Crystal record: Ir4SiGe (P21/c)

Ir4SiGe was modelled from Ir2Si (Pnma) by making a 2 + 2 superlattice of Si and Ge (010) planes.

We optimised the atoms and lattice with plane-wave r2SCAN in VASP, keeping the symmetry. For comparison we relaxed it with PBEsol (GPAW) and the machine-learned potential PET-OMat-S.

Computing times, on virtual CPUs of a shared Intel Xeon server
Method | k-points | One run
r2SCAN (VASP) | 6×4×4 | not given
PBEsol (GPAW) | 6×4×4 | 7.9 min on 8 CPUs
PET-OMat-S | n/a | under 1 s on 1 CPU
One run is the wall time to compute the 24-atom cell from scratch, at fixed geometry with those k-points, plus any analysis of its bands, orbitals and charges, which differs between methods.

The density of states is a broadened average over interpolated bands, and can be 20% or more from the value at the Fermi level itself.

data_Ir4SiGe
_symmetry_space_group_name_H-M 'P21/c'
_symmetry_Int_Tables_number 14
_cell_length_a 8.072
_cell_length_b 7.746
_cell_length_c 5.344
_cell_angle_alpha 90
_cell_angle_beta 90
_cell_angle_gamma 90
loop_
_atom_site_label
_atom_site_fract_x
_atom_site_fract_y
_atom_site_fract_z
Ge1 0.3752 0.3979 0.2965
Si1 0.1248 0.8989 0.2073
Ir1 0.6316 0.205 0.0274
Ir2 0.1191 0.1989 0.0243
Ir3 0.371 0.0707 0.3343
Ir4 0.1218 0.5766 0.1559

Property | Method and value
Formation energy (eV/atom) | r2SCAN gives −0.299, PBEsol gives −0.304, PET-OMat-S gives −0.284
Volume per atom (Å³) | r2SCAN gives 13.92, PBEsol gives 13.74, PET-OMat-S gives 14.19
Bulk modulus (GPa) | PET-OMat-S gives 255
Density of states within 0.4 eV of E_F (states/eV per atom) | r2SCAN gives 0.48, PBEsol gives 0.52

It has no band gap in r2SCAN, and the states at the Fermi level are mainly Ir d.

At 0 K, PET-OMat-S finds no imaginary vibration in a supercell of 48 atoms.